Relaxed structures: BiSbTe3

The amount of P in BiSbTe3 was varied, by putting it in place of one Te atom (next to 4 Te) in cells of 20 and 10 atoms. In each cell the atoms and the lattice relaxed.

BiSbTe3 (C2/m), relaxed in PBEsol (VASP):
{"group": "C2/m", "cell": {"a": 19.215, "b": 4.333, "c": 7.812, "beta": 97.49}, "sites": [["Bi", "4i", 0.2021, 0, 0.9082], ["Sb", "4i", 0.2056, 0.5, 0.4134], ["Te", "2b", 0, 0.5, 0], ["Te", "2c", 0, 0, 0.5], ["Te", "4i", 0.0999, 0, 0.1644], ["Te", "4i", 0.1016, 0.5, 0.6537]]}

BiSbTe3 (C2/m), relaxed in r2SCAN (GPAW) (doubtful: it relaxed to a cell whose proportions differ from the given one's by over 8%):
{"group": "C2/m", "cell": {"a": 19.156, "b": 4.347, "c": 8.485, "beta": 96.84}, "sites": [["Bi", "4i", 0.2038, 0, 0.9136], ["Sb", "4i", 0.2084, 0.5, 0.4173], ["Te", "2b", 0, 0.5, 0], ["Te", "2c", 0, 0, 0.5], ["Te", "4i", 0.1002, 0, 0.1433], ["Te", "4i", 0.1034, 0.5, 0.6294]]}

BiSbTe3 (C2/m), relaxed in r2SCAN-L (VASP) (doubtful: it relaxed to a cell whose proportions differ from the given one's by over 8%):
{"group": "C2/m", "cell": {"a": 19.034, "b": 4.345, "c": 8.736, "beta": 96.24}, "sites": [["Bi", "4i", 0.2035, 0.5, 0.4168], ["Sb", "4i", 0.2091, 0, 0.9181], ["Te", "2b", 0, 0.5, 0], ["Te", "2c", 0, 0, 0.5], ["Te", "4i", 0.0998, 0.5, 0.6434], ["Te", "4i", 0.1035, 0, 0.1262]]}

P substituting for Te (next to 4 Te) in BiSbTe3 (C2/m), 8.33% P, relaxed in PBEsol (VASP):
20
Lattice="-0.0067 8.5316 0.012 0.8222 4.2527 -7.7626 -9.3721 -2.1267 -0.0879" pbc="T T T"
Te -2.622 6.376 -7.016
Te -2.916 10.646 -6.714
Sb -6.577 4.309 -6.139
Sb -6.7 8.475 -6.038
Te -1.16 4.242 -5.41
Te -1.183 8.509 -5.413
Sb -4.99 6.428 -4.855
Sb -5.149 2.104 -4.797
Te -8.823 4.255 -4.203
Te 0.379 10.648 -3.883
Te -3.19 8.664 -2.857
Te -3.248 4.141 -2.79
Bi -6.999 6.404 -2.41
Bi -7.104 2.116 -2.293
Te -1.671 6.384 -1.602
P -1.444 2.094 -1.416
Bi -5.424 0.001 -0.874
Bi -5.514 4.259 -0.79
Te -9.332 6.566 -0.405
Te -0.004 4.099 -0.237

P substituting for Te (next to 4 Te) in BiSbTe3 (C2/m), 16.7% P, relaxed in PBEsol (VASP):
10
Lattice="-0.0359 4.232 0.0266 -0.7314 0.0611 7.6461 9.3453 -2.1916 0.1627" pbc="T T T"
Te 5.869 -0.033 0.838
Sb 1.855 2.045 1.791
Te 7.355 2.121 2.475
Sb 3.498 -0.064 2.984
Te 8.892 -0.032 4.016
Te 5.438 2.046 5.07
Bi 1.553 -0.022 5.404
P 6.95 0.285 6.344
Bi 3.085 2.107 6.994
Te 8.49 2.056 7.566

P substituting for Te (next to 4 Te) in BiSbTe3 (C2/m), 16.7% P, relaxed in r2SCAN (GPAW) (doubtful: it relaxed to a cell whose proportions differ from the given one's by over 8%):
10
Lattice="-0.0825 4.3278 0.1024 -0.6263 0.204 8.3377 9.3244 -2.3419 0.264" pbc="T T T"
Te 5.888 -0.038 1.024
Sb 1.956 2.122 2.182
Te 7.302 2.341 2.667
Sb 3.521 -0.051 3.352
Te 8.925 -0.109 4.134
Bi 1.602 -0.126 5.883
Te 5.429 2.093 5.947
P 6.952 0.544 7.284
Bi 2.993 2.032 7.545
Te 8.609 2.104 8.336

P substituting for Te (next to 4 Te) in BiSbTe3 (C2/m), 16.7% P, relaxed in r2SCAN-L (VASP) (doubtful: it relaxed to a cell whose proportions differ from the given one's by over 8%):
10
Lattice="-0.1089 4.3357 0.1355 -0.5918 0.2677 8.5088 9.3113 -2.4035 0.2908" pbc="T T T"
Te 5.877 -0.082 1.039
Sb 1.956 2.155 2.296
Te 7.262 2.348 2.739
Sb 3.527 -0.026 3.463
Te 8.892 -0.164 4.232
Bi 1.627 -0.116 5.997
Te 5.438 2.11 6.138
P 6.96 0.56 7.495
Bi 2.981 2.038 7.704
Te 8.621 2.11 8.547
